Crystal record: GdNiAl4 (Cmcm)

The starting structure is Materials Project mp-1095605.

VASP relaxed the atoms and the lattice in PBE+U, with PBE PAW potentials (Al, Ni_pv, Gd), a 520 eV cutoff, Gaussian smearing of 0.1 eV, U = 6 eV on Gd f and 4×4×4 k-points along the computed cell's own vectors. The spins are collinear and spin–orbit coupling is left out, so no moment has an orbital part. An atom's moment is the part within a sphere round it, so the atoms' moments needn't add up to the cell's. In a test, a search of spin orders like the one below ended with antiparallel spins for three in four known antiferromagnets, and with parallel ones for seven in eight ferromagnets.

Computing times, on virtual CPUs of a shared server
Method | k-points | Work | Runs | Total CPU time
PBE+U (VASP) | 4×4×4 | 1 cell of 24 atoms, relaxed | 10 | 27 h
A total includes any relaxation, mostly from another method's geometry, and further runs for band edges, spin states, other properties or references, whose cells and meshes can differ.

The PBE+U formation energy is against the pure elements, each relaxed by the same method, and has no fitted corrections. In a test on known compounds, such values lay typically 0.05 eV per atom from measured enthalpies, and over 0.18 in one case of ten. It doesn't show whether the crystal is stable against other compounds.

The crystal is orthorhombic (Cmcm). Its 24-atom cell in fractional coordinates:
a, b, c = 6.635, 8.023, 8.161 Å; α, β, γ = 75.27°, 90°, 90°
Al 0 0 0.25
Al 0.5 0 0.25
Al 0.75 0.1533 0.4617
Al 0.25 0.8467 0.0383
Al 0.9468 0.3793 0.1552
Al 0.0532 0.6207 0.3448
Al 0.5532 0.3793 0.1552
Al 0.4468 0.6207 0.3448
Al 0 0 0.75
Al 0.5 0 0.75
Al 0.75 0.1533 0.9617
Al 0.25 0.8467 0.5383
Al 0.9468 0.3793 0.6552
Al 0.0532 0.6207 0.8448
Al 0.5532 0.3793 0.6552
Al 0.4468 0.6207 0.8448
Ni 0.75 0.4518 0.3871
Ni 0.25 0.5482 0.1129
Ni 0.75 0.4518 0.8871
Ni 0.25 0.5482 0.6129
Gd 0.75 0.7667 0.0583
Gd 0.25 0.2333 0.4417
Gd 0.75 0.7667 0.5583
Gd 0.25 0.2333 0.9417

Spin moments in μB, in the same order of atoms:
PBE+U: 0.00 0.00 0.00 0.00 0.00 0.00 0.00 0.00 0.00 0.00 0.00 0.00 0.00 0.00 0.00 0.00 0.00 0.00 0.00 0.00 6.92 6.92 −6.92 −6.92

Property | Method and value
Net spin moment of the 24-atom cell | PBE+U gives 0.00 μB
Formation energy | PBE+U gives −0.540 eV/atom
Volume | PBE+U gives 17.51 Å³ per atom

In PBE+U the state given has antiparallel spins that cancel, and no gap or one of under 0.1 eV. Its spins started with sizes of 7 μB on Gd. The cell was doubled to hold this order. The crystal was first relaxed from a start with the spin of Gd opposed to those of the 3d metals, and two other patterns of signs were then tried at that geometry. The lower lay 1 meV per atom of Gd below the first state, so it was relaxed in its turn and is the one given. The first had parallel spins, with a net moment of 28.48 μB for this cell. So small a difference leaves the true order open. The relaxation kept the symmetry of the atoms and their starting spins. Any distortions of under 0.02 Å were then averaged out.

The measured lattice constant a is 4.0863 Å at 293 K (Gladyshevskii et al., 1992), while PBE+U gives 4.081 Å. The measured lattice constant c is 6.612 Å at 293 K (Gladyshevskii et al., 1992), while PBE+U gives 6.635 Å. The measured lattice constant b is 15.52 Å at 293 K (Gladyshevskii et al., 1992), while PBE+U gives 15.519 Å.